Ta3TiN2 (P3m1)

This crystal was modelled from Ta3MoN2 (P3m1; itself made from Ta2N by substitution) by replacing Mo by Ti.

How was it computed?
We optimised the atoms and lattice with plane-wave PBEsol, keeping the symmetry. For comparison we relaxed it with the machine-learned potential PET-OMat-S.

Computing times, on virtual CPUs of a shared AMD EPYC server
Method | k-points | One run
PBEsol | 15×15×4 | 34 s on 1 CPU
r2SCAN | 15×15×4 | 53 s on 1 CPU
HSE06 | 12×12×3 | 61 s on 4 CPUs
HSEsol+SOC | 12×12×3 | 2.8 min on 12 CPUs
PET-OMat-S | n/a | under 1 s on 1 CPU
PBEsol+DMFT (w2dynamics) | 18×18×6 | not given
One run is the wall time to compute the 6-atom cell from scratch, at fixed geometry with those k-points, plus any analysis of its bands, orbitals and charges, which differs between methods. DMFT's k-points and times are for primitive cells, which can have fewer atoms, and one run covers its bands and all the iterations of its loop.

The plasma energy is the unscreened one, from the bands' slopes on the Fermi surface, which was sampled on a fine grid of its own, and not on the k-mesh. It is not the plasmon's energy, which is shifted by transitions between bands. Among metals that have been measured, Drude fits to optical data mostly come within 10% of such values for simple and noble metals. They are up to about 40% lower for transition metals and their compounds, and lower still for strongly correlated ones. The mean over directions is a root mean square. Spin-orbit coupling can matter with Ta: in tests on metals with 5d elements, it lowered the plasma energy by 5% typically and 17% at most. The resistivity is only the part that phonons cause in a perfect, ordered crystal, by the Boltzmann equation with harmonic phonons and no thermal expansion. In tests, half of 74 compounds measured 1.1 to 2 times r2SCAN's value, or 1.2 to 2.1 times PBEsol's, in part from their defects. A quarter measured more, carbides often several times as much, and a few about a third less than was computed. Spin-orbit coupling is left out, and can matter with Ta: in tests with Ta, W, Re, Ir and Pt, leaving it out put the resistivity 4 to 36% low. The mean over directions is the inverse of the mean conductivity, and is near a polycrystal's value.

Where are the atoms?
The crystal is trigonal (P3m1). Its primitive cell in POSCAR format:
Ta3TiN2
1.0
3.0495 0 0
-1.5248 2.6409 0
0 0 9.6145
N Ti Ta
2 1 3
Direct
0.3333 0.6667 0.9945
0.3333 0.6667 0.5012
0 0 0.8764
0 0 0.3728
0.6667 0.3333 0.1248
0.6667 0.3333 0.6303

What does the calculation predict?
Property | PBEsol | PET-OMat-S
Formation energy (eV/atom) | −1.097 | −1.001
Volume per atom (Å³) | 12.91 | 13.23
Resistivity from phonons at 300 K (mean over directions), in μΩ cm | 19.3 | n/a
Drude plasma energy (mean over directions), in eV | 5.21 | n/a

It has no band gap in PBEsol, and the states at the Fermi level are mainly Ta d and Ti d. It has none in HSE06 or HSEsol+SOC either. Dynamical mean-field theory (PBEsol+DMFT in w2dynamics; U = 4.6 eV and J = 0.57 eV on Ti d; a static U of 6 eV on N p) describes the paramagnet at 600 K. Such results depend on U and J, and some true Mott insulators stay metals. The paramagnet is a Fermi liquid. It has a mass enhancement of 1.0 and no large unscreened d moment.

What is known of its stability?
At 0 K, PBEsol finds no imaginary vibration in a supercell of 300 atoms.